Relaxed structures: Ga4B2As5Sb

In Ga4B2As5Sb, every Ga atom was replaced by Al or In. Each began in the structure of Ga4B2As5Sb, and the atoms and the lattice relaxed within its symmetry.

Ga4B2As5Sb (P3m1), relaxed in r2SCAN (VASP):
{"group": "P3m1", "cell": {"a": 3.869, "c": 19.124}, "sites": [["As", "1a", 0, 0, 0.9798], ["As", "1b", "1/3", "2/3", 0.1198], ["As", "1b", "1/3", "2/3", 0.6319], ["As", "1c", "2/3", "1/3", 0.2611], ["As", "1c", "2/3", "1/3", 0.8056], ["B", "1b", "1/3", "2/3", 0.0119], ["B", "1c", "2/3", "1/3", 0.1525], ["Ga", "1a", 0, 0, 0.307], ["Ga", "1a", 0, 0, 0.852], ["Ga", "1b", "1/3", "2/3", 0.5056], ["Ga", "1c", "2/3", "1/3", 0.6784], ["Sb", "1a", 0, 0, 0.4445]]}

Ga4B2As5Sb (P3m1), relaxed in PBEsol (VASP):
{"group": "P3m1", "cell": {"a": 3.853, "c": 19.106}, "sites": [["As", "1a", 0, 0, 0.9806], ["As", "1b", "1/3", "2/3", 0.1199], ["As", "1b", "1/3", "2/3", 0.6318], ["As", "1c", "2/3", "1/3", 0.2604], ["As", "1c", "2/3", "1/3", 0.8059], ["B", "1b", "1/3", "2/3", 0.0118], ["B", "1c", "2/3", "1/3", 0.1519], ["Ga", "1a", 0, 0, 0.3068], ["Ga", "1a", 0, 0, 0.8527], ["Ga", "1b", "1/3", "2/3", 0.5056], ["Ga", "1c", "2/3", "1/3", 0.6787], ["Sb", "1a", 0, 0, 0.4439]]}

Ga4B2As5Sb (P3m1), relaxed in LDA (GPAW):
{"group": "P3m1", "cell": {"a": 3.827, "c": 18.988}, "sites": [["As", "1a", 0, 0, 0.9813], ["As", "1b", "1/3", "2/3", 0.1201], ["As", "1b", "1/3", "2/3", 0.6312], ["As", "1c", "2/3", "1/3", 0.2601], ["As", "1c", "2/3", "1/3", 0.8059], ["B", "1b", "1/3", "2/3", 0.0123], ["B", "1c", "2/3", "1/3", 0.152], ["Ga", "1a", 0, 0, 0.3071], ["Ga", "1a", 0, 0, 0.8532], ["Ga", "1b", "1/3", "2/3", 0.5047], ["Ga", "1c", "2/3", "1/3", 0.6786], ["Sb", "1a", 0, 0, 0.4435]]}

Ga4B2As5Sb (P3m1), relaxed in BEEF-vdW (VASP):
{"group": "P3m1", "cell": {"a": 3.93, "c": 19.447}, "sites": [["As", "1a", 0, 0, 0.9808], ["As", "1b", "1/3", "2/3", 0.1198], ["As", "1b", "1/3", "2/3", 0.6318], ["As", "1c", "2/3", "1/3", 0.2599], ["As", "1c", "2/3", "1/3", 0.8061], ["B", "1b", "1/3", "2/3", 0.0127], ["B", "1c", "2/3", "1/3", 0.1522], ["Ga", "1a", 0, 0, 0.3062], ["Ga", "1a", 0, 0, 0.8527], ["Ga", "1b", "1/3", "2/3", 0.5052], ["Ga", "1c", "2/3", "1/3", 0.6786], ["Sb", "1a", 0, 0, 0.444]]}

Al4B2As5Sb (P3m1), relaxed in PBEsol (VASP):
{"group": "P3m1", "cell": {"a": 3.857, "c": 19.3}, "sites": [["Al", "1a", 0, 0, 0.3056], ["Al", "1a", 0, 0, 0.8537], ["Al", "1b", "1/3", "2/3", 0.5068], ["Al", "1c", "2/3", "1/3", 0.68], ["As", "1a", 0, 0, 0.9812], ["As", "1b", "1/3", "2/3", 0.1192], ["As", "1b", "1/3", "2/3", 0.6326], ["As", "1c", "2/3", "1/3", 0.2589], ["As", "1c", "2/3", "1/3", 0.8062], ["B", "1b", "1/3", "2/3", 0.0123], ["B", "1c", "2/3", "1/3", 0.1508], ["Sb", "1a", 0, 0, 0.4426]]}

Al4B2As5Sb (P3m1), relaxed in LDA (GPAW):
{"group": "P3m1", "cell": {"a": 3.823, "c": 19.128}, "sites": [["Al", "1a", 0, 0, 0.306], ["Al", "1a", 0, 0, 0.8537], ["Al", "1b", "1/3", "2/3", 0.5063], ["Al", "1c", "2/3", "1/3", 0.6798], ["As", "1a", 0, 0, 0.9813], ["As", "1b", "1/3", "2/3", 0.1194], ["As", "1b", "1/3", "2/3", 0.6322], ["As", "1c", "2/3", "1/3", 0.2591], ["As", "1c", "2/3", "1/3", 0.8061], ["B", "1b", "1/3", "2/3", 0.0125], ["B", "1c", "2/3", "1/3", 0.151], ["Sb", "1a", 0, 0, 0.4426]]}

In4B2As5Sb (P3m1), relaxed in PBEsol (VASP):
{"group": "P3m1", "cell": {"a": 4.049, "c": 20.375}, "sites": [["As", "1a", 0, 0, 0.9908], ["As", "1b", "1/3", "2/3", 0.1188], ["As", "1b", "1/3", "2/3", 0.6306], ["As", "1c", "2/3", "1/3", 0.2489], ["As", "1c", "2/3", "1/3", 0.8099], ["B", "1b", "1/3", "2/3", 0.0181], ["B", "1c", "2/3", "1/3", 0.1476], ["In", "1a", 0, 0, 0.2998], ["In", "1a", 0, 0, 0.862], ["In", "1b", "1/3", "2/3", 0.5041], ["In", "1c", "2/3", "1/3", 0.6828], ["Sb", "1a", 0, 0, 0.4366]]}

In4B2As5Sb (P3m1), relaxed in LDA (GPAW):
{"group": "P3m1", "cell": {"a": 4.007, "c": 20.135}, "sites": [["As", "1a", 0, 0, 0.9904], ["As", "1b", "1/3", "2/3", 0.119], ["As", "1b", "1/3", "2/3", 0.6302], ["As", "1c", "2/3", "1/3", 0.2497], ["As", "1c", "2/3", "1/3", 0.8096], ["B", "1b", "1/3", "2/3", 0.0179], ["B", "1c", "2/3", "1/3", 0.1482], ["In", "1a", 0, 0, 0.3006], ["In", "1a", 0, 0, 0.8615], ["In", "1b", "1/3", "2/3", 0.5037], ["In", "1c", "2/3", "1/3", 0.6823], ["Sb", "1a", 0, 0, 0.4369]]}

In4B2As5Sb (P3m1), relaxed in BEEF-vdW (VASP):
{"group": "P3m1", "cell": {"a": 4.146, "c": 20.747}, "sites": [["As", "1a", 0, 0, 0.9908], ["As", "1b", "1/3", "2/3", 0.1187], ["As", "1b", "1/3", "2/3", 0.6308], ["As", "1c", "2/3", "1/3", 0.2486], ["As", "1c", "2/3", "1/3", 0.8102], ["B", "1b", "1/3", "2/3", 0.019], ["B", "1c", "2/3", "1/3", 0.1482], ["In", "1a", 0, 0, 0.2991], ["In", "1a", 0, 0, 0.8616], ["In", "1b", "1/3", "2/3", 0.5037], ["In", "1c", "2/3", "1/3", 0.6825], ["Sb", "1a", 0, 0, 0.4369]]}

Al4B2As5Sb (P3m1), held on the lattice of Ga4B2As5Sb, relaxed in r2SCAN (VASP):
{"group": "P3m1", "cell": {"a": 3.869, "c": 19.121}, "sites": [["Al", "1a", 0, 0, 0.306], ["Al", "1a", 0, 0, 0.8522], ["Al", "1b", "1/3", "2/3", 0.5067], ["Al", "1c", "2/3", "1/3", 0.6793], ["As", "1a", 0, 0, 0.9799], ["As", "1b", "1/3", "2/3", 0.1192], ["As", "1b", "1/3", "2/3", 0.633], ["As", "1c", "2/3", "1/3", 0.2605], ["As", "1c", "2/3", "1/3", 0.806], ["B", "1b", "1/3", "2/3", 0.0119], ["B", "1c", "2/3", "1/3", 0.1516], ["Sb", "1a", 0, 0, 0.4437]]}

Al4B2As5Sb (P3m1), held on the lattice of Ga4B2As5Sb, relaxed in PBEsol (VASP):
{"group": "P3m1", "cell": {"a": 3.853, "c": 19.109}, "sites": [["Al", "1a", 0, 0, 0.3056], ["Al", "1a", 0, 0, 0.8535], ["Al", "1b", "1/3", "2/3", 0.5067], ["Al", "1c", "2/3", "1/3", 0.6799], ["As", "1a", 0, 0, 0.9812], ["As", "1b", "1/3", "2/3", 0.1192], ["As", "1b", "1/3", "2/3", 0.6329], ["As", "1c", "2/3", "1/3", 0.2592], ["As", "1c", "2/3", "1/3", 0.8065], ["B", "1b", "1/3", "2/3", 0.0119], ["B", "1c", "2/3", "1/3", 0.1506], ["Sb", "1a", 0, 0, 0.4428]]}

Al4B2As5Sb (P3m1), held on the lattice of Ga4B2As5Sb, relaxed in LDA (GPAW):
{"group": "P3m1", "cell": {"a": 3.828, "c": 18.985}, "sites": [["Al", "1a", 0, 0, 0.306], ["Al", "1a", 0, 0, 0.8534], ["Al", "1b", "1/3", "2/3", 0.5061], ["Al", "1c", "2/3", "1/3", 0.6796], ["As", "1a", 0, 0, 0.9813], ["As", "1b", "1/3", "2/3", 0.1194], ["As", "1b", "1/3", "2/3", 0.6325], ["As", "1c", "2/3", "1/3", 0.2595], ["As", "1c", "2/3", "1/3", 0.8063], ["B", "1b", "1/3", "2/3", 0.0121], ["B", "1c", "2/3", "1/3", 0.1509], ["Sb", "1a", 0, 0, 0.4428]]}
